Relaxed structures from a DFT study of Hf on Al's site in MgAl2O4 (Fd-3m)

They can include metastable forms and reference structures, such as a clean host or a free molecule. Learned potentials proposed many of the starting structures, and made any amorphous part.

A periodic cell (Al23HfMg12O48, net moment 1 μB), relaxed in HSE06:
84
Lattice="-8.0847 -4.0424 4.0424 -4.0424 4.0424 8.0847 -4.0424 8.0847 -4.0424" pbc="T T T"
Al -3.997 6.139 -1.964
O -5.929 6.175 -1.923
O -9.929 3.979 -0.127
O -4.167 6.189 -0.074
O -5.979 7.961 -0.106
Al -2.021 2.021 -0.002
Al -8.039 4.056 -0.04
Al -6.061 6.064 -0.001
O -3.928 1.906 0.112
O -6.144 4.167 0.107
O -7.955 5.938 0.075
Mg -7.072 1.013 1.011
Mg -11.151 5 0.964
Mg -7.056 9.121 0.984
O -3.932 0.107 1.91
O -2.137 1.909 1.912
O -7.956 4.122 1.87
O -6.196 5.953 1.923
Al -2.026 0.001 2.023
O -10.174 1.957 1.986
Al -4.041 2.021 2.021
Al -6.054 4.042 2.02
Al -8.126 5.991 1.964
O -8.242 7.93 1.987
Al -10.036 0.05 2.07
O -5.944 2.132 2.129
O -4.148 3.935 2.132
O -10.033 6.125 2.054
O -8.161 -0.109 2.158
O -12.251 3.964 2.173
Mg -5.053 -1.014 3.031
Mg -9.058 3.083 3.074
Mg -5.057 7.07 3.051
O -8.206 -1.924 3.92
O -4.154 2.136 3.93
O -5.949 3.93 3.934
O -8.326 5.963 3.869
O -10.209 7.833 3.862
O -9.975 -0.109 3.95
Al -8.084 0 4.041
Al -6.061 2.02 4.043
Al -4.039 4.044 4.042
Al -10.194 5.974 3.988
Hf -8.091 8.092 4.042
O -6.192 0.108 4.131
Al -12.17 4.029 4.082
O -7.962 1.923 4.161
O -10.277 4.106 4.168
O -12.078 5.904 4.163
O -5.968 8.33 4.218
O -7.835 10.216 4.216
Mg -7.074 5.049 5.049
Mg -11.107 9.1 5.031
Mg -11.112 1.013 5.053
O -8.009 0.107 5.922
O -10.217 5.946 5.934
Al -6.135 -0.052 6.01
O -6.173 1.886 5.961
O -12.028 4.153 5.984
O -3.928 4.151 5.952
Al -8.087 2.023 6.062
Al -10.116 4.038 6.071
Al -12.124 6.064 6.063
O -12.221 7.974 6.142
O -7.928 8.242 6.096
O -9.997 2.131 6.181
O -8.196 3.932 6.174
O -14.032 6.181 6.193
O -5.953 6.199 6.162
Mg -9.093 -1.014 7.073
Mg -5.052 3.034 7.077
Mg -9.11 7.049 7.101
O -8.195 2.134 7.969
O -9.993 3.934 7.978
O -12.173 6.221 7.964
Al -10.104 2.02 8.084
Al -8.085 4.04 8.084
Al -14.055 6.151 8.137
O -10.214 0.107 8.191
O -12.014 1.908 8.198
O -6.175 4.154 8.192
O -10.211 1.911 9.988
Al -10.092 0.005 10.098
Al -12.122 2.017 10.104

A periodic cell (Al23HfMg12O48, charge -1, net moment 2 μB), relaxed in HSE06:
84
Lattice="-8.0847 -4.0424 4.0424 -4.0424 4.0424 8.0847 -4.0424 8.0847 -4.0424" pbc="T T T"
Al -3.982 6.153 -1.965
O -5.942 6.178 -1.936
O -9.954 3.972 -0.147
Al -8.031 4.027 -0.08
O -4.19 6.214 -0.066
O -6.011 7.963 -0.117
Al -2.003 2.035 0.008
O -6.127 4.133 0.041
O -7.967 5.911 0.029
Al -6.065 6.041 -0.031
O -3.918 1.919 0.113
Mg -7.083 1.036 0.997
Mg -11.159 4.986 0.966
Mg -7.096 9.09 1.018
O -7.94 4.078 1.788
O -3.939 0.118 1.902
O -2.139 1.915 1.913
O -6.189 5.916 1.858
Al -8.143 5.96 1.916
Al -2.036 -0.001 2.021
O -10.131 2.038 1.993
Al -4.04 2.03 2.017
Al -6.053 4.034 1.981
O -10.095 6.144 2.029
O -8.238 7.854 1.995
Al -9.997 0.111 2.128
O -5.937 2.134 2.129
O -4.146 3.939 2.128
O -8.125 -0.083 2.193
O -12.272 3.972 2.171
Mg -5.059 -1.003 3.026
Mg -9.02 3.167 3.105
Mg -5.136 7.037 3.083
O -8.413 5.743 3.712
O -8.179 -1.909 3.946
O -4.151 2.145 3.935
O -5.956 3.944 3.93
O -10.131 7.854 3.887
O -9.931 -0.083 4
Al -4.053 4.059 4.043
Al -10.209 5.96 3.982
Al -8.05 0.01 4.075
O -6.169 0.132 4.144
Al -6.054 2.042 4.053
Al -12.205 4.027 4.094
Hf -7.978 7.88 4.147
O -7.947 1.944 4.178
O -10.337 4.078 4.185
O -12.096 5.911 4.157
O -7.884 10.137 4.241
O -5.908 8.369 4.283
Mg -11.128 1.036 5.041
Mg -7.091 5.154 5.034
Mg -11.106 9.09 5.028
O -10.267 5.915 5.936
Al -6.089 -0.048 6.035
O -7.981 0.132 5.956
O -6.144 1.893 5.981
O -12.084 4.133 5.998
O -3.928 4.159 5.957
Al -8.071 2.042 6.071
Al -10.144 4.034 6.072
Al -12.156 6.04 6.06
O -12.242 7.963 6.113
O -9.996 2.134 6.188
O -8.195 3.944 6.169
O -14.06 6.178 6.183
O -5.903 6.212 6.222
O -7.841 8.369 6.217
Mg -9.042 7.037 6.989
Mg -9.099 -1.003 7.065
Mg -5.028 3.031 7.097
O -12.191 6.214 7.935
O -8.19 2.145 7.974
O -9.997 3.939 7.979
Al -10.107 2.03 8.085
Al -8.082 4.059 8.071
Al -14.09 6.152 8.142
O -10.223 0.118 8.186
O -12.012 1.919 8.207
O -6.168 4.16 8.197
O -10.212 1.915 9.986
Al -10.103 -0.001 10.089
Al -12.117 2.035 10.122

A periodic cell (Al23HfMg12O48, charge -3, net moment 2 μB), relaxed in HSE06:
84
Lattice="-8.0847 -4.0424 4.0424 -4.0424 4.0424 8.0847 -4.0424 8.0847 -4.0424" pbc="T T T"
O -5.938 6.196 -1.933
Al -3.933 6.183 -1.944
O -3.679 4.423 -1.764
O -9.929 3.988 -0.174
Al -7.995 4.026 -0.114
Al -6.055 6.024 -0.051
O -6.042 7.967 -0.11
Al -1.982 2.022 0.026
O -6.092 4.114 -0.012
O -7.953 5.899 -0.005
O -4.202 6.243 -0.048
O -3.912 1.919 0.113
Mg -7.108 1.039 0.989
Mg -11.158 4.927 0.964
Mg -7.116 9.065 1.07
O -7.902 4.069 1.739
O -6.172 5.884 1.803
O -3.948 0.119 1.903
O -2.137 1.912 1.925
Al -6.039 4.031 1.944
Al -8.141 5.967 1.897
O -8.317 7.828 1.923
Al -2.043 -0.006 2.037
Al -4.041 2.03 2.009
O -10.097 2.177 2.018
O -10.124 6.11 1.98
Al -9.993 0.081 2.127
O -5.933 2.131 2.118
O -4.132 3.933 2.12
O -8.101 -0.097 2.212
O -12.295 3.994 2.2
Mg -5.06 -1.003 3.036
Mg -8.985 3.295 3.139
Mg -5.284 7.034 3.155
O -8.475 5.643 3.644
O -10.22 7.822 3.779
O -4.148 2.143 3.937
O -5.957 3.951 3.919
O -8.139 -1.918 3.978
O -9.9 -0.101 4.023
Al -6.062 2.062 4.049
Al -4.064 4.065 4.04
Al -10.22 5.968 4.005
Al -8.05 0.017 4.067
O -6.186 0.151 4.117
Al -12.24 4.03 4.133
O -7.954 1.971 4.167
O -10.384 4.067 4.226
O -12.127 5.897 4.175
Hf -7.991 7.855 4.174
O -7.868 10.184 4.267
Mg -11.134 1.033 5.001
Mg -7.115 5.288 5.036
Mg -11.031 9.048 5.021
O -8 0.149 5.926
Al -6.106 -0.081 6.005
O -6.153 1.906 5.963
O -12.148 4.104 6.035
O -3.908 4.139 5.957
O -10.34 5.861 5.976
Al -14.131 8.071 6.038
Al -8.07 2.053 6.064
Al -10.184 4.019 6.092
Al -12.182 6.014 6.078
O -12.237 7.957 6.085
O -10.006 2.121 6.192
O -8.206 3.937 6.173
O -14.067 6.183 6.19
O -5.824 6.148 6.292
Mg -8.973 7.042 6.822
Mg -9.076 -1 7.062
Mg -5.029 3.017 7.097
O -12.184 6.234 7.931
O -8.179 2.132 7.981
O -10.001 3.921 7.998
Al -10.107 2.02 8.084
Al -8.082 4.062 8.063
O -10.221 0.113 8.176
O -12.01 1.917 8.212
O -6.165 4.144 8.216
Al -14.078 6.179 8.194
O -13.925 4.407 8.422
O -10.199 1.906 9.986
Al -12.094 2.019 10.141

A periodic cell (Al23HfMg12O48, charge -2, net moment 3 μB), relaxed in HSE06:
84
Lattice="-8.0847 -4.0424 4.0424 -4.0424 4.0424 8.0847 -4.0424 8.0847 -4.0424" pbc="T T T"
Al -3.954 6.154 -1.952
O -5.933 6.18 -1.933
O -3.712 4.369 -1.791
O -9.947 3.976 -0.152
Al -8.016 4.034 -0.089
O -4.191 6.234 -0.054
O -6.023 7.968 -0.112
Al -1.99 2.036 0.024
O -6.109 4.126 0.015
O -7.959 5.911 0.017
Al -6.055 6.036 -0.037
O -3.916 1.926 0.112
Mg -7.102 1.039 0.999
Mg -11.152 4.963 0.975
Mg -7.105 9.076 1.052
O -7.923 4.086 1.774
O -6.174 5.901 1.83
O -3.943 0.121 1.907
O -2.136 1.915 1.925
Al -8.134 5.982 1.917
Al -2.037 -0.003 2.031
Al -4.04 2.034 2.017
O -10.112 2.12 2.015
Al -6.045 4.035 1.965
O -10.105 6.124 2.022
O -8.291 7.856 1.954
Al -9.984 0.115 2.143
O -5.937 2.135 2.128
O -4.136 3.941 2.127
O -8.098 -0.087 2.223
O -12.28 3.976 2.181
Mg -5.06 -0.996 3.039
Mg -9.001 3.233 3.127
Mg -5.22 7.053 3.121
O -8.426 5.721 3.702
O -10.175 7.856 3.835
O -4.146 2.148 3.941
O -5.955 3.955 3.929
O -8.156 -1.913 3.971
O -9.904 -0.087 4.029
Al -4.056 4.068 4.044
Al -10.211 5.982 3.994
Al -8.044 0.016 4.084
O -6.175 0.145 4.142
Al -6.056 2.054 4.057
Al -12.216 4.034 4.112
O -7.95 1.964 4.177
O -10.353 4.086 4.205
O -12.111 5.911 4.168
Hf -7.959 7.846 4.169
O -7.881 10.128 4.247
Mg -11.129 1.039 5.025
Mg -7.083 5.211 5.045
Mg -11.075 9.076 5.023
Al -6.089 -0.052 6.038
O -7.985 0.145 5.952
O -6.151 1.913 5.977
O -12.113 4.126 6.018
O -3.919 4.155 5.963
O -10.298 5.9 5.953
Al -8.07 2.054 6.072
Al -10.163 4.035 6.083
Al -12.165 6.036 6.072
O -12.24 7.968 6.104
O -10 2.135 6.191
O -8.198 3.955 6.172
O -14.061 6.18 6.195
O -5.863 6.191 6.264
Mg -9.007 7.053 6.907
Mg -9.089 -0.996 7.067
Mg -5.024 3.023 7.103
O -12.181 6.234 7.937
O -8.186 2.148 7.982
O -10 3.94 7.991
Al -10.11 2.033 8.088
Al -8.083 4.068 8.072
O -10.221 0.121 8.185
O -12.016 1.926 8.212
O -6.164 4.155 8.208
Al -14.08 6.154 8.174
O -13.92 4.369 8.414
O -10.203 1.915 9.992
Al -10.096 -0.003 10.09
Al -12.104 2.036 10.138

A periodic cell (Al23HfMg12O48, net moment 1 μB), relaxed in HSE06:
84
Lattice="-8.0847 -4.0424 4.0424 -4.0424 4.0424 8.0847 -4.0424 8.0847 -4.0424" pbc="T T T"
O -5.933 6.187 -1.906
Al -3.985 6.16 -1.931
O -9.955 3.963 -0.123
O -5.981 7.979 -0.097
Al -2.014 2.027 0.011
Al -8.042 4.033 -0.041
Al -6.058 6.066 0
O -4.16 6.23 -0.044
O -3.921 1.915 0.117
O -6.14 4.157 0.095
O -7.963 5.917 0.052
Mg -7.068 1.022 1.016
Mg -11.15 5.01 0.979
Mg -7.089 9.103 1.015
O -7.954 4.109 1.845
O -3.932 0.116 1.914
O -2.134 1.917 1.919
Al -8.13 5.984 1.93
O -6.185 5.951 1.908
Al -2.026 0.009 2.036
O -10.133 1.969 1.951
Al -4.038 2.029 2.026
Al -6.052 4.045 2.011
O -8.249 7.857 1.956
Al -10.04 0.062 2.107
O -5.941 2.139 2.135
O -4.145 3.942 2.136
O -10.064 6.141 2.092
O -8.164 -0.099 2.161
O -12.247 3.982 2.19
Mg -5.052 -1.005 3.032
Mg -5.022 7.051 3.02
Mg -9.041 3.093 3.073
O -8.259 5.939 3.786
O -8.195 -1.915 3.93
O -4.152 2.142 3.936
O -5.949 3.941 3.936
O -10.132 7.926 3.898
O -9.954 -0.099 3.978
Al -6.056 2.033 4.047
Al -4.04 4.048 4.046
Al -10.165 5.987 4.001
Al -8.072 0.006 4.054
O -6.189 0.116 4.13
Al -12.166 4.056 4.089
Hf -8.077 8.052 4.088
O -7.956 1.93 4.172
O -10.258 4.123 4.17
O -12.052 5.939 4.17
O -6.023 8.241 4.211
O -7.91 10.187 4.276
Mg -11.114 1.021 5.055
Mg -7.075 5.062 5.063
Mg -11.14 9.124 5.074
O -7.985 0.117 5.944
O -10.207 5.951 5.936
Al -6.103 -0.039 6.006
O -6.153 1.893 5.966
O -12.02 4.169 5.983
O -3.93 4.16 5.957
Al -8.077 2.027 6.072
Al -10.105 4.045 6.075
Al -12.125 6.065 6.067
O -9.993 2.137 6.186
O -8.189 3.936 6.182
O -14.05 6.174 6.2
O -5.951 6.205 6.185
O -12.233 7.963 6.151
O -7.893 8.352 6.192
Mg -9.092 -1.006 7.076
Mg -5.044 3.044 7.084
Mg -9.067 7.07 7.066
O -8.192 2.143 7.978
O -9.991 3.94 7.982
O -12.2 6.192 7.959
Al -10.101 2.027 8.09
Al -8.081 4.052 8.09
Al -14.09 6.136 8.129
O -10.213 0.113 8.198
O -12.01 1.912 8.205
O -6.17 4.16 8.203
O -10.21 1.914 9.993
Al -10.103 0.003 10.104
Al -12.122 2.029 10.112

A periodic cell (Al23HfMg12O48, charge +1), relaxed in DD-RSH-CAM:
84
Lattice="-8.0847 -4.0424 4.0424 -4.0424 4.0424 8.0847 -4.0424 8.0847 -4.0424" pbc="T T T"
Al -4.011 6.135 -1.946
O -5.922 6.169 -1.916
O -9.963 3.948 -0.115
O -4.156 6.197 -0.081
O -5.957 7.959 -0.117
Al -2.021 2.022 0.007
Al -8.058 4.042 -0.025
Al -6.062 6.063 0
O -3.923 1.903 0.121
O -6.166 4.168 0.117
O -7.966 5.931 0.081
Mg -7.063 1.008 1.015
Mg -11.138 5.035 0.987
Mg -7.052 9.121 0.959
O -3.924 0.108 1.908
O -10.197 1.928 1.928
O -2.137 1.905 1.91
O -7.968 4.137 1.88
Al -8.112 5.991 1.946
O -6.201 5.958 1.916
Al -2.024 0.004 2.019
Al -4.041 2.022 2.021
Al -6.056 4.038 2.023
O -8.231 7.936 2.005
Al -10.035 0.029 2.091
O -5.944 2.137 2.132
O -4.156 3.935 2.134
O -10.01 6.157 2.114
O -8.178 -0.107 2.154
O -12.24 3.948 2.161
Mg -5.055 -1.009 3.022
Mg -4.999 7.048 3.011
Mg -9.07 3.05 3.055
O -8.205 -1.913 3.92
O -9.971 -0.107 3.947
O -4.158 2.139 3.922
O -5.943 3.922 3.929
O -8.232 6.047 3.892
O -10.12 7.936 3.893
Al -8.082 0 4.043
Al -6.06 2.02 4.035
Al -4.035 4.042 4.037
Al -10.179 5.992 4.013
Hf -8.082 8.085 4.043
O -6.194 0.107 4.136
Al -12.15 4.042 4.067
O -7.96 1.914 4.164
O -10.245 4.137 4.157
O -12.044 5.931 4.158
O -6.044 8.234 4.189
O -7.934 10.123 4.192
Mg -11.11 1.009 5.062
Mg -7.05 5.006 5.075
Mg -11.165 9.121 5.073
O -7.989 0.107 5.931
O -3.927 4.162 5.945
O -10.209 5.958 5.923
Al -6.132 -0.028 5.993
O -6.167 1.883 5.958
O -12.007 4.168 5.959
Al -8.09 2.021 6.065
Al -10.101 4.038 6.069
Al -12.125 6.064 6.063
O -7.935 8.233 6.08
O -9.993 2.137 6.181
O -8.196 3.922 6.181
O -14.041 6.169 6.203
O -5.955 6.202 6.169
O -12.242 7.959 6.168
Mg -9.103 -1.009 7.069
Mg -5.073 3.079 7.052
Mg -9.113 7.048 7.125
O -8.203 2.139 7.967
O -9.991 3.935 7.969
O -12.206 6.196 7.968
Al -10.104 2.022 8.085
Al -8.088 4.042 8.089
Al -14.071 6.136 8.114
O -10.217 0.108 8.2
O -12.004 1.903 8.202
O -6.18 4.162 8.198
O -10.215 1.905 9.988
Al -10.106 0.004 10.1
Al -12.118 2.022 10.104

A periodic cell (Al23HfMg12O48, net moment 1 μB), relaxed in DD-RSH-CAM:
84
Lattice="-8.0847 -4.0424 4.0424 -4.0424 4.0424 8.0847 -4.0424 8.0847 -4.0424" pbc="T T T"
Al -6.068 8.093 -2.006
O -5.935 6.189 -1.901
Al -3.987 6.156 -1.931
O -9.952 3.96 -0.126
O -4.163 6.233 -0.05
O -5.974 7.975 -0.102
Al -2.014 2.026 0.01
Al -8.044 4.036 -0.036
Al -6.058 6.067 0.002
O -3.918 1.911 0.121
O -6.146 4.162 0.102
O -7.96 5.914 0.061
Mg -7.069 1.022 1.017
Mg -11.15 5.012 0.981
Mg -7.088 9.1 1.007
O -7.95 4.115 1.845
O -3.929 0.119 1.911
O -2.137 1.913 1.915
O -10.135 1.966 1.949
O -6.184 5.949 1.906
Al -8.127 5.984 1.935
O -8.256 7.852 1.948
Al -4.038 2.029 2.026
Al -6.052 4.046 2.012
Al -10.04 0.063 2.108
O -5.938 2.143 2.137
O -4.148 3.938 2.139
O -10.062 6.142 2.095
O -8.17 -0.102 2.166
O -12.25 3.974 2.193
Mg -5.052 -1.007 3.033
Mg -5.014 7.056 3.022
Mg -9.043 3.091 3.071
O -8.262 5.944 3.787
O -8.2 -1.915 3.925
O -4.156 2.144 3.931
O -5.943 3.933 3.932
O -10.132 7.922 3.892
O -9.95 -0.102 3.972
Al -6.056 2.031 4.046
Al -4.038 4.046 4.046
Al -10.165 5.985 4
Al -8.073 0.005 4.053
O -6.197 0.118 4.132
Al -12.163 4.054 4.087
Hf -8.078 8.064 4.077
O -7.952 1.928 4.176
O -10.259 4.129 4.174
O -12.046 5.932 4.173
O -6.024 8.247 4.215
O -7.904 10.195 4.282
Mg -11.113 1.021 5.054
Mg -7.075 5.05 5.059
Mg -11.147 9.121 5.072
O -7.982 0.119 5.938
O -10.206 5.949 5.934
Al -6.106 -0.042 6.001
O -6.157 1.89 5.962
O -12.014 4.174 5.978
O -3.926 4.165 5.953
Al -8.077 2.026 6.072
Al -10.103 4.046 6.075
Al -12.124 6.066 6.068
O -9.99 2.142 6.19
O -8.192 3.931 6.186
O -14.046 6.178 6.202
O -5.951 6.207 6.187
O -12.237 7.961 6.158
O -7.89 8.353 6.188
Mg -9.091 -1.007 7.076
Mg -5.044 3.051 7.085
Mg -9.068 7.076 7.079
O -8.197 2.146 7.974
O -9.988 3.937 7.979
O -12.204 6.199 7.957
Al -10.101 2.027 8.09
Al -8.081 4.052 8.091
Al -14.088 6.14 8.131
O -10.216 0.116 8.202
O -12.005 1.907 8.208
O -6.175 4.165 8.208
O -10.214 1.911 9.989
Al -10.103 0.003 10.105
Al -12.124 2.029 10.112

A periodic cell (Al23HfMg12O48, charge -1, net moment 2 μB), relaxed in DD-RSH-CAM:
84
Lattice="-8.0847 -4.0424 4.0424 -4.0424 4.0424 8.0847 -4.0424 8.0847 -4.0424" pbc="T T T"
Al -3.982 6.152 -1.962
O -5.941 6.18 -1.93
O -9.955 3.966 -0.149
Al -8.035 4.027 -0.073
O -4.192 6.219 -0.068
O -6.001 7.961 -0.121
Al -2.002 2.034 0.008
O -6.136 4.141 0.047
O -7.964 5.908 0.035
Al -6.064 6.043 -0.027
O -3.913 1.912 0.116
Mg -7.083 1.036 0.998
Mg -11.158 4.99 0.966
Mg -7.094 9.088 1.011
O -7.937 4.084 1.791
O -3.934 0.12 1.9
O -2.142 1.911 1.909
O -6.19 5.914 1.858
Al -8.144 5.959 1.917
Al -2.034 -0.001 2.022
O -10.135 2.034 1.99
Al -4.04 2.029 2.017
Al -6.054 4.036 1.982
O -10.095 6.146 2.029
O -8.247 7.851 1.988
Al -9.997 0.11 2.128
O -5.933 2.139 2.13
O -4.15 3.935 2.131
O -8.131 -0.085 2.196
O -12.274 3.966 2.17
Mg -5.059 -1.005 3.025
Mg -9.023 3.161 3.102
Mg -5.123 7.042 3.084
O -8.419 5.749 3.705
O -8.182 -1.907 3.943
O -4.155 2.147 3.931
O -5.948 3.936 3.926
O -10.137 7.851 3.878
O -9.929 -0.085 3.994
Al -4.051 4.057 4.043
Al -10.208 5.959 3.981
Al -8.053 0.01 4.072
O -6.176 0.133 4.143
Al -6.055 2.039 4.051
Al -12.197 4.027 4.09
Hf -7.981 7.888 4.144
O -7.943 1.941 4.182
O -10.334 4.084 4.188
O -12.089 5.908 4.161
O -7.878 10.147 4.247
O -5.911 8.375 4.287
Mg -11.127 1.036 5.042
Mg -7.094 5.145 5.031
Mg -11.113 9.088 5.03
O -7.981 0.133 5.949
O -10.267 5.913 5.935
Al -6.096 -0.052 6.029
O -6.148 1.889 5.977
O -12.078 4.141 5.989
O -3.922 4.162 5.953
Al -8.073 2.039 6.07
Al -10.143 4.035 6.071
Al -12.152 6.043 6.061
O -12.245 7.96 6.124
O -9.994 2.139 6.192
O -8.199 3.936 6.177
O -14.055 6.18 6.184
O -5.898 6.211 6.227
O -7.838 8.375 6.214
Mg -9.041 7.042 7.001
Mg -9.1 -1.005 7.066
Mg -5.03 3.036 7.095
O -12.193 6.219 7.932
O -8.194 2.147 7.97
O -9.993 3.935 7.975
Al -10.108 2.029 8.085
Al -8.082 4.057 8.074
Al -14.087 6.152 8.142
O -10.225 0.12 8.191
O -12.008 1.912 8.212
O -6.172 4.162 8.202
O -10.216 1.911 9.983
Al -10.102 -0.001 10.091
Al -12.117 2.034 10.123

A periodic cell (Al23HfMg12O48, charge -2, net moment 3 μB), relaxed in DD-RSH-CAM:
84
Lattice="-8.0847 -4.0424 4.0424 -4.0424 4.0424 8.0847 -4.0424 8.0847 -4.0424" pbc="T T T"
Al -6.076 8.08 -2.012
O -5.934 6.182 -1.928
Al -3.953 6.159 -1.946
O -3.704 4.381 -1.786
O -9.949 3.972 -0.154
Al -8.021 4.034 -0.081
O -4.194 6.24 -0.054
O -6.012 7.965 -0.119
Al -1.987 2.034 0.02
O -6.121 4.137 0.024
O -7.957 5.908 0.022
Al -6.055 6.039 -0.034
O -3.908 1.917 0.118
Mg -7.099 1.04 0.999
Mg -11.151 4.97 0.976
Mg -7.104 9.073 1.042
O -7.92 4.093 1.777
O -6.177 5.899 1.827
O -3.936 0.124 1.904
O -2.139 1.911 1.917
Al -8.135 5.981 1.915
O -8.304 7.853 1.946
Al -4.038 2.033 2.016
O -10.119 2.117 2.008
Al -6.047 4.04 1.966
O -10.105 6.127 2.022
Al -9.984 0.114 2.143
O -5.93 2.144 2.13
O -4.142 3.935 2.131
O -8.105 -0.089 2.225
O -12.281 3.972 2.179
Mg -5.061 -0.998 3.036
Mg -9.005 3.225 3.122
Mg -5.203 7.06 3.121
O -8.437 5.721 3.691
O -10.182 7.853 3.823
O -4.152 2.151 3.936
O -5.944 3.943 3.924
O -8.16 -1.913 3.967
O -9.902 -0.089 4.022
Al -4.053 4.065 4.045
Al -10.213 5.981 3.992
Al -8.047 0.015 4.081
O -6.184 0.147 4.139
Al -6.057 2.051 4.056
Al -12.209 4.034 4.106
O -7.943 1.962 4.184
O -10.35 4.093 4.207
O -12.105 5.908 4.17
Hf -7.956 7.84 4.173
O -7.871 10.132 4.256
Mg -11.128 1.04 5.028
Mg -7.087 5.197 5.041
Mg -11.086 9.072 5.024
O -7.988 0.147 5.943
Al -6.099 -0.056 6.028
O -6.153 1.909 5.974
O -12.103 4.137 6.006
O -3.913 4.157 5.959
O -10.3 5.899 5.95
Al -8.071 2.051 6.071
Al -10.161 4.04 6.081
Al -12.162 6.038 6.073
O -12.246 7.965 6.115
Al -14.139 8.08 6.052
O -9.997 2.144 6.197
O -8.203 3.943 6.183
O -14.056 6.182 6.194
O -5.859 6.189 6.268
Mg -9.007 7.06 6.924
Mg -9.091 -0.998 7.067
Mg -5.022 3.028 7.105
O -12.181 6.24 7.934
O -8.192 2.15 7.975
O -9.996 3.934 7.985
Al -10.111 2.033 8.089
Al -8.082 4.065 8.074
O -10.223 0.124 8.192
O -12.009 1.917 8.22
O -6.168 4.157 8.214
Al -14.073 6.159 8.174
O -13.915 4.381 8.423
O -10.211 1.911 9.988
Al -12.107 2.034 10.14

A periodic cell (Al23HfMg12O48, charge -3, net moment 2 μB), relaxed in DD-RSH-CAM:
84
Lattice="-8.0847 -4.0424 4.0424 -4.0424 4.0424 8.0847 -4.0424 8.0847 -4.0424" pbc="T T T"
Al -6.082 8.075 -2.007
O -5.939 6.195 -1.928
Al -3.927 6.187 -1.944
O -3.672 4.438 -1.769
O -9.932 3.979 -0.174
Al -8 4.025 -0.106
O -4.201 6.25 -0.054
O -6.028 7.964 -0.117
Al -1.979 2.019 0.025
O -6.102 4.124 -0.004
O -7.952 5.894 0
Al -6.053 6.025 -0.049
O -3.904 1.906 0.123
Mg -7.11 1.039 0.991
Mg -11.156 4.938 0.965
Mg -7.113 9.061 1.053
O -7.9 4.078 1.741
O -6.174 5.881 1.8
O -3.942 0.119 1.904
O -2.138 1.907 1.921
Al -6.04 4.033 1.945
Al -8.145 5.967 1.894
O -8.322 7.825 1.912
Al -4.04 2.028 2.007
O -10.099 2.186 2.012
O -10.128 6.117 1.975
Al -9.996 0.079 2.126
O -5.929 2.136 2.118
O -4.135 3.927 2.121
O -8.11 -0.099 2.217
O -12.294 3.987 2.197
Mg -5.061 -1.006 3.037
Mg -8.989 3.291 3.133
Mg -5.264 7.039 3.156
O -8.483 5.655 3.631
O -10.222 7.823 3.775
O -4.153 2.143 3.93
O -5.946 3.94 3.912
O -8.141 -1.917 3.976
O -9.896 -0.103 4.015
Al -6.063 2.061 4.048
Al -4.061 4.06 4.04
Al -10.217 5.969 4.006
Al -8.052 0.018 4.067
O -6.194 0.153 4.12
Al -12.23 4.031 4.126
O -7.948 1.972 4.174
O -10.38 4.077 4.229
O -12.118 5.895 4.176
Hf -7.99 7.863 4.168
O -7.866 10.192 4.27
Mg -11.133 1.033 4.999
Mg -7.123 5.281 5.037
Mg -11.051 9.044 5.023
O -7.997 0.151 5.92
Al -6.107 -0.084 6.004
O -6.157 1.905 5.96
O -12.142 4.113 6.022
O -3.901 4.139 5.954
O -10.348 5.856 5.976
Al -14.133 8.068 6.042
Al -8.073 2.051 6.064
Al -10.183 4.022 6.091
Al -12.18 6.015 6.079
O -12.245 7.953 6.098
O -10.008 2.126 6.196
O -8.214 3.924 6.186
O -14.061 6.183 6.188
O -5.812 6.145 6.303
Mg -8.966 7.045 6.836
Mg -9.077 -1.003 7.062
Mg -5.03 3.026 7.096
O -12.19 6.239 7.93
O -8.188 2.133 7.976
O -10.002 3.916 7.996
Al -10.111 2.019 8.086
Al -8.083 4.058 8.066
O -10.221 0.114 8.182
O -12.004 1.905 8.22
O -6.168 4.143 8.223
Al -14.078 6.179 8.198
O -13.929 4.414 8.427
O -10.203 1.901 9.984
Al -12.095 2.015 10.145
